Relaxed structures: SrTiO3

In SrTiO3, every Ti atom was replaced by Zr or Sn. Each began in the structure of SrTiO3, and the atoms and the lattice relaxed within its symmetry.

SrZrO3 (Pm-3m), unstable to distortion according to a learned potential, relaxed in SCAN (VASP):
{"group": "Pm-3m", "cell": {"a": 4.144}, "sites": [["O", "3d", 0, 0, 0.5], ["Sr", "1b", 0.5, 0.5, 0.5], ["Zr", "1a", 0, 0, 0]]}

SrSnO3 (Pm-3m), held on the lattice of SrTiO3, relaxed in PBEsol (VASP):
{"group": "Pm-3m", "cell": {"a": 3.896}, "sites": [["O", "3d", 0, 0, 0.5], ["Sn", "1a", 0, 0, 0], ["Sr", "1b", 0.5, 0.5, 0.5]]}

SrSnO3 (Pm-3m), held on the lattice of SrTiO3, relaxed in SCAN (VASP):
{"group": "Pm-3m", "cell": {"a": 3.907}, "sites": [["O", "3d", 0, 0, 0.5], ["Sn", "1a", 0, 0, 0], ["Sr", "1b", 0.5, 0.5, 0.5]]}
